Relaxed structures: Ge5Si3

One point defect at a time was put into Ge5Si3: Ge-on-Si antisite (site 1 of 6); Si-on-Ge antisite (site 4 of 10). The perfect cell has 32 atoms. Its lattice was held, and the atoms relaxed.

A neutral Ge-on-Si antisite (site 1 of 6) in Ge5Si3 (Cm), 32-atom cell, relaxed in PBE (GPAW):
32
Lattice="-1.7462 -3.9827 6.6582 1.7462 -3.9827 -6.6582 13.5793 1.9913 0.0041" pbc="T T T"
Ge 11.114 -1.99 -5.396
Ge 1.566 -3.988 -4.371
Si 7.464 -1.992 -3.971
Ge 3.982 -4.01 -3.724
Ge 11.344 -1.99 -2.952
Si 7.869 -3.987 -2.678
Ge 13.75 -1.989 -2.322
Ge 10.23 -3.987 -2.055
Ge 10.224 0.004 -2.058
Ge 4.215 -3.983 -1.267
Ge 0.682 -5.973 -0.975
Ge 0.688 -1.992 -0.968
Si 6.575 -3.983 -0.647
Si 6.575 0 -0.646
Ge 3.095 -5.974 -0.369
Ge 3.1 -1.992 -0.335
Ge 10.52 -3.98 0.391
Ge 10.511 -0.001 0.387
Si 7.006 -5.974 0.646
Si 6.994 -1.992 0.649
Si 12.884 -3.982 1.01
Si 12.872 -0.001 1.005
Ge 9.36 -1.992 1.264
Ge 3.359 -5.975 2.069
Si 3.353 -1.99 2.068
Ge -0.176 -3.978 2.287
Si 5.67 -1.991 2.675
Ge 2.239 -3.955 2.935
Ge 9.607 -1.992 3.706
Si 6.119 -3.979 3.979
Ge 12.01 -1.993 4.337
Ge 2.468 -3.982 5.392

A neutral Si-on-Ge antisite (site 4 of 10) in Ge5Si3 (Cm), 32-atom cell, relaxed in PBE (GPAW):
32
Lattice="-1.7462 -3.9827 6.6582 1.7462 -3.9827 -6.6582 13.5793 1.9913 0.0041" pbc="T T T"
Ge 11.103 -1.988 -5.397
Ge 1.582 -3.984 -4.364
Si 7.416 -1.991 -3.983
Ge 4.008 -3.983 -3.7
Ge 11.344 -1.993 -2.955
Si 7.851 -3.983 -2.681
Ge 13.754 -1.992 -2.323
Ge 10.218 -3.984 -2.056
Ge 10.226 0.001 -2.058
Si 4.211 -3.982 -1.267
Ge 0.699 -5.969 -0.968
Ge 0.695 -1.997 -0.968
Si 6.529 -3.982 -0.659
Si 6.574 -0.001 -0.647
Ge 3.121 -5.946 -0.345
Ge 3.118 -2.019 -0.346
Ge 10.52 -3.983 0.388
Ge 10.512 0.002 0.388
Si 6.987 -5.97 0.644
Si 6.991 -1.996 0.646
Si 12.889 -3.985 1.009
Si 12.883 0.002 1.009
Ge 9.362 -1.994 1.264
Si 3.354 -5.973 2.068
Si 3.354 -1.992 2.067
Ge -0.17 -3.982 2.287
Si 5.669 -1.992 2.674
Ge 2.256 -3.982 2.924
Ge 9.607 -1.989 3.707
Si 6.116 -3.982 3.976
Ge 12.021 -1.991 4.341
Ge 2.468 -3.983 5.391
